Crystal record: Pb4Mg2Se4TeS (Amm2)

Pb4Mg2Se4TeS was built from Pb2SnSe2Te (I4mm; itself made from PbSe by substitution) by replacing 50% of the Te by S in an ordered pattern, then replacing Sn by Mg.

Method
We optimised the atoms and lattice with plane-wave PBEsol in VASP, keeping the symmetry. For comparison we relaxed it with the machine-learned potential MACE-MPA-0.

Computing times, on virtual CPUs of a shared server
Method | k-points | One run
PBEsol (VASP) | 6×6×6 | 3.5 min on 6 CPUs
MACE-MPA-0 | n/a | under 1 s on 1 CPU
One run is the wall time to compute the 12-atom cell from scratch, at fixed geometry with those k-points, plus any analysis of its bands, orbitals and charges, which differs between methods.

A machine-learned potential finds that this structure, once disturbed, distorts and gains at least 25 meV per atom. Spin-orbit coupling is left out of the properties listed below, though the crystal holds Pb and Te. The formation energy's elemental references include the S8 molecule. In PBEsol, the valence edge lies off the points of symmetry and was only roughly located, which at times puts the hole mass 10% or more off.

Structure
The crystal is orthorhombic, Amm2 (No. 38), with a = 6.029 Å, b = 6.027 Å, c = 17.634 Å. Its sites are Se 2b (1/2, 0, 0.6651), 2a (0, 0, 0.1677), 2a (0, 0, 0.8160), 2b (1/2, 0, 0.3235); Mg 2a (0, 0, 0.6600), 2b (1/2, 0, 0.1751); S 2a (0, 0, 0.5154); Te 2b (1/2, 0, 0.0139); Pb 2a (0, 0, 0.0018), 2b (1/2, 0, 0.5022), 2b (1/2, 0, 0.8268), 2a (0, 0, 0.3326).

Stability
At 0 K, MACE-MPA-0 finds it unstable, with imaginary vibration at the zone centre (down to 116i cm⁻¹).

Properties
Property | Method and value
Band gap (eV) | PBEsol gives 0.53
Formation energy (eV/atom) | PBEsol gives −0.663, MACE-MPA-0 gives −0.676
Volume per atom (Å³) | PBEsol gives 26.70, MACE-MPA-0 gives 28.24
Harmonic-mean electron mass (m_e) | PBEsol gives 0.175
Harmonic-mean hole mass (m_e) | PBEsol gives 0.18

In PBEsol the gap is nearly direct; the valence edge is mainly Te p and Pb s; the conduction edge is mainly Pb p.